Relaxed structures: Cd3S2Se

In Cd3S2Se, every Cd atom was replaced by Mg or Hg. Each began in the structure of Cd3S2Se, and the atoms and the lattice relaxed within its symmetry.

Cd3S2Se (P3m1), relaxed in LDA (GPAW):
{"group": "P3m1", "cell": {"a": 4.121, "c": 10.11}, "sites": [["Cd", "1a", 0, 0, 0.9901], ["Cd", "1b", "1/3", "2/3", 0.3426], ["Cd", "1c", "2/3", "1/3", 0.6668], ["S", "1a", 0, 0, 0.7444], ["S", "1c", "2/3", "1/3", 0.4201], ["Se", "1b", "1/3", "2/3", 0.0859]]}

Mg3S2Se (P3m1), relaxed in LDA (GPAW):
{"group": "P3m1", "cell": {"a": 4.016, "c": 9.853}, "sites": [["Mg", "1a", 0, 0, 0.9899], ["Mg", "1b", "1/3", "2/3", 0.3432], ["Mg", "1c", "2/3", "1/3", 0.6665], ["S", "1a", 0, 0, 0.7441], ["S", "1c", "2/3", "1/3", 0.4207], ["Se", "1b", "1/3", "2/3", 0.0856]]}

Hg3S2Se (P3m1), relaxed in LDA (GPAW) (doubtful):
{"group": "P3m1", "cell": {"a": 4.174, "c": 10.25}, "sites": [["Hg", "1a", 0, 0, 0.9895], ["Hg", "1b", "1/3", "2/3", 0.3426], ["Hg", "1c", "2/3", "1/3", 0.6669], ["S", "1a", 0, 0, 0.7447], ["S", "1c", "2/3", "1/3", 0.4201], ["Se", "1b", "1/3", "2/3", 0.0862]]}

Hg3S2Se (P3m1), held on the lattice of Cd3S2Se, relaxed in LDA (GPAW):
{"group": "P3m1", "cell": {"a": 4.121, "c": 10.11}, "sites": [["Hg", "1a", 0, 0, 0.9891], ["Hg", "1b", "1/3", "2/3", 0.3432], ["Hg", "1c", "2/3", "1/3", 0.6671], ["S", "1a", 0, 0, 0.7441], ["S", "1c", "2/3", "1/3", 0.4199], ["Se", "1b", "1/3", "2/3", 0.0866]]}
